Relaxed structures: GaAlAs2

Hydrostatic pressure was applied to GaAlAs2. The atoms and the lattice relaxed at each pressure.

GaAlAs2 (R3m), relaxed in r2SCAN (VASP):
{"group": "R3m", "cell": {"a": 4.012, "c": 19.648}, "sites": [["Al", "3a", 0, 0, 0.5005], ["As", "3a", 0, 0, 0.3753], ["As", "3a", 0, 0, 0.8749], ["Ga", "3a", 0, 0, 0.9999]]}

GaAlAs2 (R3m), relaxed in vdW-DF3-opt2 (Quantum ESPRESSO):
{"group": "R3m", "cell": {"a": 4.036, "c": 19.763}, "sites": [["Al", "3a", 0, 0, 0.4995], ["As", "3a", 0, 0, 0.1252], ["As", "3a", 0, 0, 0.6246], ["Ga", "3a", 0, 0, 0]]}

GaAlAs2 (R3m), relaxed in MS2 (GPAW):
{"group": "R3m", "cell": {"a": 4.021, "c": 19.68}, "sites": [["Al", "3a", 0, 0, 0.4995], ["As", "3a", 0, 0, 0.1253], ["As", "3a", 0, 0, 0.6245], ["Ga", "3a", 0, 0, 0.0001]]}

GaAlAs2 (R3m), relaxed in WC (SIESTA):
{"group": "R3m", "cell": {"a": 4.03, "c": 19.733}, "sites": [["Al", "3a", 0, 0, 0.4996], ["As", "3a", 0, 0, 0.1252], ["As", "3a", 0, 0, 0.6246], ["Ga", "3a", 0, 0, 0]]}

GaAlAs2 (R3m), at 0.5 GPa, relaxed in r2SCAN (VASP):
{"group": "R3m", "cell": {"a": 4.003, "c": 19.605}, "sites": [["Al", "3a", 0, 0, 0.5005], ["As", "3a", 0, 0, 0.3753], ["As", "3a", 0, 0, 0.8749], ["Ga", "3a", 0, 0, 0.9999]]}

GaAlAs2 (R3m), at 0.5 GPa, relaxed in PBEsol (VASP):
{"group": "R3m", "cell": {"a": 4.002, "c": 19.602}, "sites": [["Al", "3a", 0, 0, 0.5004], ["As", "3a", 0, 0, 0.3751], ["As", "3a", 0, 0, 0.8751], ["Ga", "3a", 0, 0, 0]]}

GaAlAs2 (R3m), at 0.5 GPa, relaxed in vdW-DF3-opt2 (Quantum ESPRESSO):
{"group": "R3m", "cell": {"a": 4.026, "c": 19.714}, "sites": [["Al", "3a", 0, 0, 0.4995], ["As", "3a", 0, 0, 0.1252], ["As", "3a", 0, 0, 0.6246], ["Ga", "3a", 0, 0, 0]]}

GaAlAs2 (R3m), at 0.5 GPa, relaxed in LDA (Quantum ESPRESSO):
{"group": "R3m", "cell": {"a": 3.968, "c": 19.436}, "sites": [["Al", "3a", 0, 0, 0.5004], ["As", "3a", 0, 0, 0.3751], ["As", "3a", 0, 0, 0.8751], ["Ga", "3a", 0, 0, 0]]}

GaAlAs2 (R3m), at 0.5 GPa, relaxed in MS2 (GPAW):
{"group": "R3m", "cell": {"a": 4.013, "c": 19.637}, "sites": [["Al", "3a", 0, 0, 0.4995], ["As", "3a", 0, 0, 0.1253], ["As", "3a", 0, 0, 0.6245], ["Ga", "3a", 0, 0, 0.0001]]}

GaAlAs2 (R3m), at 0.5 GPa, relaxed in WC (SIESTA):
{"group": "R3m", "cell": {"a": 4.02, "c": 19.687}, "sites": [["Al", "3a", 0, 0, 0.4996], ["As", "3a", 0, 0, 0.1252], ["As", "3a", 0, 0, 0.6246], ["Ga", "3a", 0, 0, 0]]}

GaAlAs2 (R3m), at 1 GPa, relaxed in r2SCAN (VASP):
{"group": "R3m", "cell": {"a": 3.994, "c": 19.561}, "sites": [["Al", "3a", 0, 0, 0.4995], ["As", "3a", 0, 0, 0.1251], ["As", "3a", 0, 0, 0.6247], ["Ga", "3a", 0, 0, 0.0001]]}

GaAlAs2 (R3m), at 1 GPa, relaxed in PBEsol (VASP):
{"group": "R3m", "cell": {"a": 3.993, "c": 19.558}, "sites": [["Al", "3a", 0, 0, 0.4996], ["As", "3a", 0, 0, 0.1249], ["As", "3a", 0, 0, 0.6249], ["Ga", "3a", 0, 0, 0]]}

GaAlAs2 (R3m), at 1 GPa, relaxed in vdW-DF3-opt2 (Quantum ESPRESSO):
{"group": "R3m", "cell": {"a": 4.017, "c": 19.667}, "sites": [["Al", "3a", 0, 0, 0.4995], ["As", "3a", 0, 0, 0.1252], ["As", "3a", 0, 0, 0.6246], ["Ga", "3a", 0, 0, 0]]}

GaAlAs2 (R3m), at 1 GPa, relaxed in LDA (Quantum ESPRESSO):
{"group": "R3m", "cell": {"a": 3.96, "c": 19.394}, "sites": [["Al", "3a", 0, 0, 0.5004], ["As", "3a", 0, 0, 0.3751], ["As", "3a", 0, 0, 0.8751], ["Ga", "3a", 0, 0, 0]]}

GaAlAs2 (R3m), at 1 GPa, relaxed in MS2 (GPAW):
{"group": "R3m", "cell": {"a": 4.004, "c": 19.596}, "sites": [["Al", "3a", 0, 0, 0.5005], ["As", "3a", 0, 0, 0.3755], ["As", "3a", 0, 0, 0.8747], ["Ga", "3a", 0, 0, 0.9999]]}

GaAlAs2 (R3m), at 1 GPa, relaxed in WC (SIESTA):
{"group": "R3m", "cell": {"a": 4.011, "c": 19.644}, "sites": [["Al", "3a", 0, 0, 0.5004], ["As", "3a", 0, 0, 0.3754], ["As", "3a", 0, 0, 0.8748], ["Ga", "3a", 0, 0, 0]]}

GaAlAs2 (R3m), at 1.5 GPa, relaxed in r2SCAN (VASP):
{"group": "R3m", "cell": {"a": 3.986, "c": 19.52}, "sites": [["Al", "3a", 0, 0, 0.4995], ["As", "3a", 0, 0, 0.1251], ["As", "3a", 0, 0, 0.6247], ["Ga", "3a", 0, 0, 0]]}

GaAlAs2 (R3m), at 1.5 GPa, relaxed in PBEsol (VASP):
{"group": "R3m", "cell": {"a": 3.984, "c": 19.515}, "sites": [["Al", "3a", 0, 0, 0.4996], ["As", "3a", 0, 0, 0.1249], ["As", "3a", 0, 0, 0.6249], ["Ga", "3a", 0, 0, 0]]}

GaAlAs2 (R3m), at 1.5 GPa, relaxed in vdW-DF3-opt2 (Quantum ESPRESSO):
{"group": "R3m", "cell": {"a": 4.008, "c": 19.622}, "sites": [["Al", "3a", 0, 0, 0.4995], ["As", "3a", 0, 0, 0.1252], ["As", "3a", 0, 0, 0.6246], ["Ga", "3a", 0, 0, 0]]}

GaAlAs2 (R3m), at 1.5 GPa, relaxed in LDA (Quantum ESPRESSO):
{"group": "R3m", "cell": {"a": 3.952, "c": 19.354}, "sites": [["Al", "3a", 0, 0, 0.4996], ["As", "3a", 0, 0, 0.1249], ["As", "3a", 0, 0, 0.6249], ["Ga", "3a", 0, 0, 0]]}

GaAlAs2 (R3m), at 1.5 GPa, relaxed in MS2 (GPAW):
{"group": "R3m", "cell": {"a": 3.996, "c": 19.556}, "sites": [["Al", "3a", 0, 0, 0.4995], ["As", "3a", 0, 0, 0.1253], ["As", "3a", 0, 0, 0.6245], ["Ga", "3a", 0, 0, 0.0001]]}

GaAlAs2 (R3m), at 1.5 GPa, relaxed in WC (SIESTA):
{"group": "R3m", "cell": {"a": 4.003, "c": 19.601}, "sites": [["Al", "3a", 0, 0, 0.4996], ["As", "3a", 0, 0, 0.1252], ["As", "3a", 0, 0, 0.6246], ["Ga", "3a", 0, 0, 0]]}

GaAlAs2 (R3m), at 2 GPa, relaxed in r2SCAN (VASP):
{"group": "R3m", "cell": {"a": 3.978, "c": 19.48}, "sites": [["Al", "3a", 0, 0, 0.4995], ["As", "3a", 0, 0, 0.1251], ["As", "3a", 0, 0, 0.6247], ["Ga", "3a", 0, 0, 0]]}

GaAlAs2 (R3m), at 2 GPa, relaxed in PBEsol (VASP):
{"group": "R3m", "cell": {"a": 3.976, "c": 19.474}, "sites": [["Al", "3a", 0, 0, 0.5004], ["As", "3a", 0, 0, 0.3751], ["As", "3a", 0, 0, 0.8751], ["Ga", "3a", 0, 0, 0]]}

GaAlAs2 (R3m), at 2 GPa, relaxed in vdW-DF3-opt2 (Quantum ESPRESSO):
{"group": "R3m", "cell": {"a": 3.999, "c": 19.578}, "sites": [["Al", "3a", 0, 0, 0.4995], ["As", "3a", 0, 0, 0.1252], ["As", "3a", 0, 0, 0.6246], ["Ga", "3a", 0, 0, 0]]}

GaAlAs2 (R3m), at 2 GPa, relaxed in LDA (Quantum ESPRESSO):
{"group": "R3m", "cell": {"a": 3.944, "c": 19.315}, "sites": [["Al", "3a", 0, 0, 0.4996], ["As", "3a", 0, 0, 0.1249], ["As", "3a", 0, 0, 0.6249], ["Ga", "3a", 0, 0, 0]]}

GaAlAs2 (R3m), at 2 GPa, relaxed in MS2 (GPAW):
{"group": "R3m", "cell": {"a": 3.988, "c": 19.516}, "sites": [["Al", "3a", 0, 0, 0.4995], ["As", "3a", 0, 0, 0.1253], ["As", "3a", 0, 0, 0.6245], ["Ga", "3a", 0, 0, 0.0001]]}

GaAlAs2 (R3m), at 2 GPa, relaxed in WC (SIESTA):
{"group": "R3m", "cell": {"a": 3.994, "c": 19.559}, "sites": [["Al", "3a", 0, 0, 0.5004], ["As", "3a", 0, 0, 0.3754], ["As", "3a", 0, 0, 0.8748], ["Ga", "3a", 0, 0, 0]]}
